Relaxed structures: PbBi2TiO6

Biaxial strain was applied to PbBi2TiO6 in the (0001) plane. Positive strain is tensile. Indices refer to the conventional cell of the ordered crystal (R3). The atoms and the rest of the lattice relaxed, so that the only stress is the imposed one.

PbBi2TiO6 (R3), relaxed in PBEsol (VASP):
{"group": "R3", "cell": {"a": 5.876, "c": 14.941}, "sites": [["Bi", "3a", 0, 0, 0.4926], ["Bi", "3a", 0, 0, 0.9904], ["O", "9b", 0.0724, 0.7167, 0.8917], ["O", "9b", 0.0809, 0.403, 0.0474], ["Pb", "3a", 0, 0, 0.7655], ["Ti", "3a", 0, 0, 0.2804]]}

PbBi2TiO6 (R3), relaxed in r2SCAN (VASP):
{"group": "R3", "cell": {"a": 5.907, "c": 14.834}, "sites": [["Bi", "3a", 0, 0, 0.4924], ["Bi", "3a", 0, 0, 0.9917], ["O", "9b", 0.0779, 0.7258, 0.8907], ["O", "9b", 0.0826, 0.405, 0.0482], ["Pb", "3a", 0, 0, 0.7655], ["Ti", "3a", 0, 0, 0.28]]}

PbBi2TiO6 (R3), relaxed in LDA+U (SIESTA):
{"group": "R3", "cell": {"a": 5.871, "c": 14.642}, "sites": [["Bi", "3a", 0, 0, 0.4994], ["Bi", "3a", 0, 0, 0.9933], ["O", "9b", 0.0703, 0.7183, 0.8892], ["O", "9b", 0.0824, 0.4083, 0.046], ["Pb", "3a", 0, 0, 0.7658], ["Ti", "3a", 0, 0, 0.282]]}

PbBi2TiO6 (R3), -1% biaxial strain in the (0001) plane, relaxed in PBEsol (VASP):
{"group": "R3", "cell": {"a": 5.817, "c": 15.226}, "sites": [["Bi", "3a", 0, 0, 0.4915], ["Bi", "3a", 0, 0, 0.9886], ["O", "9b", 0.067, 0.7091, 0.8928], ["O", "9b", 0.0776, 0.4008, 0.0465], ["Pb", "3a", 0, 0, 0.7668], ["Ti", "3a", 0, 0, 0.2813]]}

PbBi2TiO6 (R3), -1% biaxial strain in the (0001) plane, relaxed in r2SCAN (VASP):
{"group": "R3", "cell": {"a": 5.847, "c": 15.101}, "sites": [["Bi", "3a", 0, 0, 0.4913], ["Bi", "3a", 0, 0, 0.9901], ["O", "9b", 0.0733, 0.7194, 0.8916], ["O", "9b", 0.0798, 0.403, 0.0473], ["Pb", "3a", 0, 0, 0.7671], ["Ti", "3a", 0, 0, 0.2809]]}

PbBi2TiO6 (R3), -1% biaxial strain in the (0001) plane, relaxed in LDA+U (SIESTA):
{"group": "R3", "cell": {"a": 5.813, "c": 14.956}, "sites": [["Bi", "3a", 0, 0, 0.4976], ["Bi", "3a", 0, 0, 0.9913], ["O", "9b", 0.0668, 0.7133, 0.8904], ["O", "9b", 0.079, 0.4068, 0.0451], ["Pb", "3a", 0, 0, 0.7678], ["Ti", "3a", 0, 0, 0.283]]}

PbBi2TiO6 (R3), +1% biaxial strain in the (0001) plane, relaxed in PBEsol (VASP):
{"group": "R3", "cell": {"a": 5.935, "c": 14.684}, "sites": [["Bi", "3a", 0, 0, 0.4937], ["Bi", "3a", 0, 0, 0.9919], ["O", "9b", 0.0766, 0.7225, 0.8908], ["O", "9b", 0.0834, 0.4051, 0.0482], ["Pb", "3a", 0, 0, 0.7639], ["Ti", "3a", 0, 0, 0.2796]]}

PbBi2TiO6 (R3), +1% biaxial strain in the (0001) plane, relaxed in r2SCAN (VASP):
{"group": "R3", "cell": {"a": 5.965, "c": 14.615}, "sites": [["Bi", "3a", 0, 0, 0.4932], ["Bi", "3a", 0, 0, 0.9928], ["O", "9b", 0.0816, 0.7309, 0.8901], ["O", "9b", 0.0844, 0.4071, 0.0488], ["Pb", "3a", 0, 0, 0.764], ["Ti", "3a", 0, 0, 0.2794]]}

PbBi2TiO6 (R3), +1% biaxial strain in the (0001) plane, relaxed in LDA+U (SIESTA):
{"group": "R3", "cell": {"a": 5.93, "c": 14.348}, "sites": [["Bi", "3a", 0, 0, 0.0046], ["Bi", "3a", 0, 0, 0.4988], ["O", "9b", 0.0085, 0.257, 0.6198], ["O", "9b", 0.0176, 0.6112, 0.4453], ["Pb", "3a", 0, 0, 0.2361], ["Ti", "3a", 0, 0, 0.7189]]}

PbBi2TiO6 (R3), +2% biaxial strain in the (0001) plane, relaxed in PBEsol (VASP):
{"group": "R3", "cell": {"a": 5.994, "c": 14.459}, "sites": [["Bi", "3a", 0, 0, 0.0068], ["Bi", "3a", 0, 0, 0.5054], ["O", "9b", 0.0113, 0.2595, 0.6178], ["O", "9b", 0.0195, 0.606, 0.4432], ["Pb", "3a", 0, 0, 0.2376], ["Ti", "3a", 0, 0, 0.7211]]}

PbBi2TiO6 (R3), +2% biaxial strain in the (0001) plane, relaxed in r2SCAN (VASP):
{"group": "R3", "cell": {"a": 6.025, "c": 14.433}, "sites": [["Bi", "3a", 0, 0, 0.0064], ["Bi", "3a", 0, 0, 0.5063], ["O", "9b", 0.0097, 0.2574, 0.6174], ["O", "9b", 0.0164, 0.5982, 0.4435], ["Pb", "3a", 0, 0, 0.2374], ["Ti", "3a", 0, 0, 0.7211]]}

PbBi2TiO6 (R3), +2% biaxial strain in the (0001) plane, relaxed in LDA+U (SIESTA):
{"group": "R3", "cell": {"a": 5.989, "c": 14.095}, "sites": [["Bi", "3a", 0, 0, 0.0027], ["Bi", "3a", 0, 0, 0.4974], ["O", "9b", 0.0087, 0.2556, 0.6192], ["O", "9b", 0.017, 0.6087, 0.4463], ["Pb", "3a", 0, 0, 0.2377], ["Ti", "3a", 0, 0, 0.7198]]}

PbBi2TiO6 (R3), +2% biaxial strain in the (0001) plane, other dimensions held, relaxed in PBEsol (VASP):
{"group": "R3", "cell": {"a": 5.994, "c": 14.942}, "sites": [["Bi", "3a", 0, 0, 0.0105], ["Bi", "3a", 0, 0, 0.5109], ["O", "9b", 0.0078, 0.26, 0.6185], ["O", "9b", 0.0205, 0.6061, 0.4404], ["Pb", "3a", 0, 0, 0.2353], ["Ti", "3a", 0, 0, 0.7205]]}

PbBi2TiO6 (R3), +2% biaxial strain in the (0001) plane, other dimensions held, relaxed in r2SCAN (VASP):
{"group": "R3", "cell": {"a": 6.025, "c": 14.836}, "sites": [["Bi", "3a", 0, 0, 0.489], ["Bi", "3a", 0, 0, 0.9904], ["O", "9b", 0.0821, 0.4095, 0.0487], ["O", "9b", 0.0871, 0.7371, 0.8922], ["Pb", "3a", 0, 0, 0.7646], ["Ti", "3a", 0, 0, 0.2794]]}

PbBi2TiO6 (R3), +2% biaxial strain in the (0001) plane, other dimensions held, relaxed in LDA+U (SIESTA):
{"group": "R3", "cell": {"a": 5.989, "c": 14.641}, "sites": [["Bi", "3a", 0, 0, 0.0072], ["Bi", "3a", 0, 0, 0.5028], ["O", "9b", 0.0064, 0.257, 0.6203], ["O", "9b", 0.0195, 0.6135, 0.4431], ["Pb", "3a", 0, 0, 0.2349], ["Ti", "3a", 0, 0, 0.7187]]}
